Relaxed structures: CuNi3Sn2

Films of CuNi3Sn2 with (001) faces were cut to different thicknesses. Each has the bulk's composition, and bare surfaces. Indices refer to the conventional cell of the ordered crystal (Immm). On the tetragonal axes of the simpler crystal in which Ni and Cu aren't told apart, (001) is of the type {001}. The in-plane lattice was held at the bulk's, and all atoms relaxed.

The (001) surface of CuNi3Sn2 (Immm), 6.4 Å film, relaxed in PBE (VASP):
6
Lattice="3.6085 0 0 0 3.8788 0 0 0 17.1508" pbc="T T F"
Sn 0 0 6.513
Ni 1.804 1.939 6.878
Ni 1.804 0 8.575
Cu 0 1.939 8.575
Ni 1.804 1.939 10.273
Sn 0 0 10.638

The (001) surface of CuNi3Sn2 (Immm), 12.8 Å film, relaxed in PBE (VASP):
12
Lattice="3.6085 0 0 0 3.8788 0 0 0 23.5314" pbc="T T F"
Sn 0 0 6.508
Ni 1.804 1.939 6.845
Ni 1.804 0 8.584
Cu 0 1.939 8.551
Ni 1.804 1.939 10.235
Sn 0 0 10.664
Sn 1.804 1.939 12.868
Ni 0 0 13.296
Ni 0 1.939 14.948
Cu 1.804 0 14.98
Ni 0 0 16.687
Sn 1.804 1.939 17.023

The (001) surface of CuNi3Sn2 (Immm), 19.1 Å film, relaxed in PBE (VASP):
18
Lattice="3.6085 0 0 0 3.8788 0 0 0 29.9119" pbc="T T F"
Sn 0 0 6.509
Ni 1.804 1.939 6.844
Ni 1.804 0 8.585
Cu 0 1.939 8.553
Ni 1.804 1.939 10.244
Sn 0 0 10.656
Sn 1.804 1.939 12.879
Ni 0 0 13.279
Cu 1.804 0 14.956
Ni 0 1.939 14.956
Ni 0 0 16.633
Sn 1.804 1.939 17.033
Sn 0 0 19.256
Ni 1.804 1.939 19.668
Ni 1.804 0 21.327
Cu 0 1.939 21.359
Ni 1.804 1.939 23.068
Sn 0 0 23.403
